Relaxed structures: Cd5S4Se

Films of Cd5S4Se with (11-20) faces were cut to different thicknesses. Each has the bulk's composition, and bare surfaces. Indices refer to the conventional cell of the ordered crystal (R3m). On the cubic axes of the simpler crystal in which S and Se aren't told apart, (11-20) is of the type {110}. The in-plane lattice was held at the bulk's, and all atoms relaxed.

Cd5S4Se (R3m), relaxed in PBEsol (VASP):
{"group": "R3m", "cell": {"a": 4.159, "c": 50.99}, "sites": [["Cd", "3a", 0, 0, 0.0024], ["Cd", "3a", 0, 0, 0.1989], ["Cd", "3a", 0, 0, 0.4011], ["Cd", "3a", 0, 0, 0.5978], ["Cd", "3a", 0, 0, 0.8], ["S", "3a", 0, 0, 0.0518], ["S", "3a", 0, 0, 0.2485], ["S", "3a", 0, 0, 0.4507], ["S", "3a", 0, 0, 0.8496], ["Se", "3a", 0, 0, 0.6494]]}

The (11-20) surface of Cd5S4Se (R3m), 4.2 Å film, relaxed in PBEsol (VASP):
20
Lattice="17.1653 -0.0001 0 -1.0076 7.1326 0 0 0 15.0796" pbc="T T F"
Se 0.139 5.906 6.141
S 4.193 1.687 6.348
S 14.282 2.992 6.341
S 11.263 0.177 6.351
S 7.225 4.499 6.353
Cd 13.48 0.828 7.216
Cd 6.416 2.329 7.204
Cd 16.493 3.69 7.2
Cd 9.446 5.144 7.212
Cd 2.395 6.628 7.17
Cd 16.997 0.124 7.879
Cd 9.949 1.578 7.868
Cd 2.899 3.061 7.91
Cd 12.976 4.395 7.864
Cd 5.912 5.896 7.875
S 7.729 0.932 8.726
S 10.759 3.743 8.729
S 3.689 5.253 8.731
S 13.778 6.558 8.739
Se 0.642 2.339 8.938

The (11-20) surface of Cd5S4Se (R3m), 6.2 Å film, relaxed in PBEsol (VASP):
30
Lattice="17.1653 -0.0001 0 -1.0076 7.1326 0 0 0 17.1592" pbc="T T F"
Se -0.01 6.104 6.214
S 11.125 0.317 6.39
S 4.118 1.772 6.385
S 14.089 3.166 6.379
S 7.104 4.618 6.391
Cd 16.432 3.726 6.837
Cd 13.46 0.856 6.915
Cd 6.451 2.312 6.91
Cd 9.44 5.152 6.913
Cd 2.416 6.6 6.895
S 7.716 0.941 8.58
Cd 10.249 1.262 8.58
Se 0.639 2.376 8.58
Cd 3.273 2.722 8.58
S 10.707 3.778 8.58
Cd 13.24 4.105 8.58
S 3.683 5.248 8.58
Cd 6.222 5.563 8.58
S 13.728 6.618 8.58
Cd -0.89 6.909 8.58
Cd 13.46 0.856 10.245
Cd 6.451 2.312 10.25
Cd 9.44 5.152 10.246
Cd 16.432 3.726 10.322
Cd 2.416 6.6 10.264
S 11.125 0.317 10.77
S 4.118 1.772 10.774
S 14.089 3.166 10.78
S 7.104 4.618 10.768
Se -0.01 6.104 10.945

The (11-20) surface of Cd5S4Se (R3m), 8.3 Å film, relaxed in PBEsol (VASP):
40
Lattice="17.1653 -0.0001 0 -1.0076 7.1326 0 0 0 19.2388" pbc="T T F"
Se 0.026 6.071 6.105
S 11.12 0.305 6.362
S 4.131 1.762 6.364
S 14.103 3.153 6.35
S 7.128 4.598 6.361
Cd 16.41 3.772 6.944
Cd 13.405 0.898 7.043
Cd 2.367 6.639 7.019
Cd 6.415 2.351 7.055
Cd 9.411 5.187 7.06
Cd 16.171 7.009 8.315
Cd 10.169 1.342 8.425
Cd 3.189 2.807 8.421
Cd 13.186 4.176 8.434
Cd 6.155 5.644 8.408
S 7.67 0.984 8.697
Se 0.587 2.42 8.682
S 10.682 3.817 8.689
S 3.652 5.295 8.664
S 13.68 6.66 8.663
S 7.167 4.551 10.542
S 11.186 0.251 10.55
S 4.156 1.729 10.575
S 14.184 3.093 10.576
Se 0.083 5.986 10.557
Cd 13.689 0.61 10.805
Cd 6.659 2.078 10.831
Cd 9.665 4.908 10.814
Cd 2.685 6.374 10.818
Cd 16.675 3.443 10.924
Cd 9.915 1.621 12.178
Cd 2.871 3.073 12.22
Cd 12.901 4.464 12.195
Cd 5.911 5.917 12.183
Cd 16.913 0.206 12.294
S 7.632 1.032 12.878
S 10.616 3.871 12.877
S 3.627 5.328 12.875
S 13.599 6.719 12.889
Se 0.53 2.505 13.134
